Trigonal Ir7Ge2Si2 from first principles

Ir7Ge2Si2 was modelled from Co7Ge2Si2 (P3m1; itself made from Co7Ge4 by substitution) by replacing Co by Ir.

Structure relaxed by LDA in a DFT program.

Computing times, on virtual CPUs of a shared Intel Xeon (Granite Rapids) server
Method | k-points | One run
LDA | 10×10×4 | 98 s on 2 CPUs
One run is the wall time to compute the 11-atom cell from scratch, at fixed geometry with those k-points, plus any analysis of its bands, orbitals and charges, which differs between methods.

A machine-learned potential finds that this structure, once disturbed, distorts and gains at least 21 meV per atom. The density of states is a broadened average over interpolated bands, and can be 20% or more from the value at the Fermi level itself.

The crystal is trigonal (P3m1). Its primitive cell in POSCAR format:
Ir7Ge2Si2
1.0
2.023 0 3.5039
-4.0459 0 0
0 -11.3965 0
Si Ir Ge
2 7 2
Direct
0 0 0.2755
0.6667 0.3333 0.0021
0.3333 0.6667 0.8938
0.3333 0.6667 0.3494
0.3333 0.6667 0.1067
0.3333 0.6667 0.6431
0 0 0.4943
0.6667 0.3333 0.786
0.6667 0.3333 0.2165
0 0 0.7278
0.6667 0.3333 0.5047

Method | Formation energy (eV/atom) | Volume per atom (Å³) | Density of states within 0.4 eV of E_F (states/eV per atom)
LDA | −0.126 | 14.69 | 0.53

It has no band gap in LDA, and the states at the Fermi level are mainly Ir d. r2SCAN in a DFT program has no result, as its relaxation didn't settle in 14 steps. The machine-learned potential SevenNet-l3i5 has no result, as it relaxes the crystal to another structure.